YTi4Mn5 (P4/mmm)

This crystal was derived from YHf4Co5 (P4/mmm) by replacing Co by Mn, then replacing Hf by Ti.

The geometry is from PBEsol (GPAW, 550 eV cutoff) under symmetry constraints. Values from the machine-learned potential PET-OMat-S follow a separate relaxation.

Computing times, on virtual CPUs of a shared Intel Xeon server
Method | k-points | One run
PBEsol (GPAW) | 10×10×2 | 5.4 min on 8 CPUs
r2SCAN (VASP) | 10×10×2 | not given
PET-OMat-S | n/a | under 1 s on 1 CPU
One run is the wall time to compute the 10-atom cell from scratch, at fixed geometry with those k-points, plus any analysis of its bands, orbitals and charges, which differs between methods.

The formation energy's elemental references include antiferromagnetic fcc Mn. The density of states is a broadened average over interpolated bands, and can be 20% or more from the value at the Fermi level itself. The spins were started parallel, and another order may lie lower.

data_YTi4Mn5
_symmetry_space_group_name_H-M 'P4/mmm'
_symmetry_Int_Tables_number 123
_cell_length_a 3.014
_cell_length_b 3.014
_cell_length_c 15.419
_cell_angle_alpha 90
_cell_angle_beta 90
_cell_angle_gamma 90
loop_
_atom_site_label
_atom_site_fract_x
_atom_site_fract_y
_atom_site_fract_z
Mn1 0.5 0.5 0.5
Mn2 0.5 0.5 0.1291
Mn3 0.5 0.5 0.3107
Y1 0 0 0
Ti1 0 0 0.2168
Ti2 0 0 0.4064

Property | Method and value
Formation energy (eV/atom) | PBEsol gives −0.104, PET-OMat-S gives −0.124
Spin moment per atom (μB) | PBEsol gives 0.46
Volume per atom (Å³) | PBEsol gives 14.01, PET-OMat-S gives 14.81
Bulk modulus (GPa) | PET-OMat-S gives 94
Density of states at E_F (states/eV per atom) | PBEsol gives 1.07

It has no band gap in PBEsol, and the states at the Fermi level are mainly Mn d.

At 0 K, PET-OMat-S finds no imaginary vibration in a supercell of 40 atoms.